Orthorhombic SnGe4Se5 from first principles

The starting structure is that of GeSe (Fm-3m), with 1/5 of the Ge replaced by Sn in one ordered arrangement.

Method
The geometry is from r2SCAN (VASP, 500 eV cutoff) under symmetry constraints. Values from PBEsol (GPAW), the machine-learned potential PET-MAD-S 1.6 and SOGGA (VASP) follow a separate relaxation.

Computing times, on virtual CPUs of a shared Intel Xeon server
Method | k-points | One run
r2SCAN (VASP) | 7×7×7 | not given
r2SCAN (GPAW) | 7×7×7 | 20 min on 8 CPUs
PBEsol (GPAW) | 7×7×7 | 10 min on 8 CPUs
SOGGA (VASP) | 7×7×7 | not given
LAK (VASP) | 7×7×7 | not given
HSE06 (VASP) | 4×4×4 | not given
PET-MAD-S 1.6 | n/a | under 1 s on 1 CPU
One run is the wall time to compute the 10-atom cell from scratch, at fixed geometry with those k-points, plus any analysis of its bands, orbitals and charges, which differs between methods. Semilocal runs correct the energies, forces and stresses of HSE06 (VASP) for a coarse k-mesh, and a single run's time leaves them out.

A machine-learned potential finds that this structure, once disturbed, distorts and gains at least 20 meV per atom. SOGGA is a GGA for solids, which keeps the gradient expansion to second order.

Structure
The crystal is orthorhombic (Immm). Its primitive cell in POSCAR format:
SnGe4Se5
1.0
-4.0214 0 0
0 5.7114 0
2.0107 -2.8557 -10.1115
Ge Se Sn
4 5 1
Direct
0.3972 0.3972 0.7943
0.7988 0.7988 0.5975
0.2012 0.2012 0.4025
0.6028 0.6028 0.2057
0 0.5 0
0.3925 0.8925 0.7849
0.8022 0.3022 0.6045
0.1978 0.6978 0.3955
0.6075 0.1075 0.2151
0 0 0

Sn has 6 Se at 2.86 to 2.96 Å; Ge has 6 Se at 2.76 to 2.89 Å.

Properties
Property | r2SCAN | PBEsol | PET-MAD-S 1.6 | SOGGA
Formation energy (eV/atom) | −0.181 | −0.277 | −0.183 | −0.274
Volume per atom (Å³) | 23.22 | 22.44 | 23.44 | 22.05

It has no band gap in r2SCAN. It has none in HSE06 either.

Stability
At 0 K, PET-MAD-S 1.6 finds it unstable, with imaginary vibration at the zone centre (down to 105i cm⁻¹).